Magnetic moments of BaV4O8 (C2/m)

The starting structure is that of SrNi4O8 (R-3m), with Ni replaced by V, and Sr replaced by Ba.

VASP relaxed the atoms and the lattice in PBE+U, with PBE PAW potentials (O, V_pv, Ba_sv_GW), a 520 eV cutoff, Gaussian smearing of 0.05 eV, U = 3.25 eV on V d and 5×5×5 k-points along the computed cell's own vectors. r2SCAN was run once at that geometry, with no U, from the same starting spins. The spins are collinear and spin–orbit coupling is left out, so no moment has an orbital part. An atom's moment is the part within a sphere round it, so the atoms' moments needn't add up to the cell's. In a test, such moments on V to Ni lay typically 0.2 to 0.4 μB from measured ordered moments. In a test, a search of spin orders like the one below ended with antiparallel spins for three in four known antiferromagnets, and with parallel ones for seven in eight ferromagnets.

Computing times, on virtual CPUs of a shared Intel Xeon server
Method | k-points | Work | Runs | Total CPU time
PBE+U (VASP) | 5×5×5 | 1 cell of 13 atoms, relaxed | 23 | 52 h
r2SCAN (VASP) | 5×5×5 | 1 cell of 13 atoms, fixed geometry | 1 | 2.3 h
A total includes any relaxation, mostly from another method's geometry, and further runs for band edges, spin states, other properties or references, whose cells and meshes can differ.

A machine-learned potential finds that the relaxed structure, once disturbed, distorts and gains about 7 meV per atom or more. The PBE+U formation energy is against the pure elements, each relaxed by the same method but with no U on V. It includes the fitted corrections of Wang et al. (2021) that the Materials Project uses: −0.687 eV for each O and −1.700 eV for each V. In a test on known compounds, such values lay typically 0.05 eV per atom from measured enthalpies, and over 0.18 in one case of ten. It doesn't show whether the crystal is stable against other compounds.

Property | Method and value
Net spin moment of the 13-atom cell | PBE+U gives 2.00 μB, r2SCAN gives 1.82 μB
Formation energy | PBE+U gives −2.640 eV/atom
Volume | PBE+U gives 15.29 Å³ per atom

In PBE+U the state given has antiparallel spins that don't cancel, and a gap at the computed k-points. Its spins started with sizes of 3 μB on V. The crystal was first relaxed from a start with parallel spins, and two other patterns of signs were then tried at that geometry. The lower lay 38 meV per atom of V below the first state, so it was relaxed in its turn and is the one given. The first had parallel spins, with a net moment of 6.00 μB for this cell. An order that wasn't tried may lie lower. The relaxation kept the symmetry of the atoms and their starting spins. Any distortions of under 0.02 Å were then averaged out. The crystal started in the space group R-3m and ended in C2/m. That change may belong to this one state at 0 K, and need not be seen in a sample.

The crystal is monoclinic (C2/m). Its 13-atom cell in fractional coordinates:
a, b, c = 7.253, 7.262, 7.253 Å; α, β, γ = 48.51°, 49.58°, 48.51°
O 0.7223 0.712 0.7223
O 0.2777 0.288 0.2777
O 0.7124 0.2367 0.213
O 0.787 0.7633 0.2876
O 0.2876 0.7633 0.787
O 0.7726 0.2897 0.7726
O 0.213 0.2367 0.7124
O 0.2274 0.7103 0.2274
V 0 0.5 0.5
V 0.5 0.5 0
V 0.5 0 0.5
V 0 0 0
Ba 0.5 0.5 0.5

Spin moments in μB, in the same order of atoms:
PBE+U: −0.01 −0.01 0.03 0.03 0.03 0.00 0.03 0.00 −0.98 −0.98 1.86 1.86 0.00
r2SCAN: −0.02 −0.02 0.04 0.04 0.04 −0.02 0.04 −0.02 −0.93 −0.93 1.69 1.78 0.00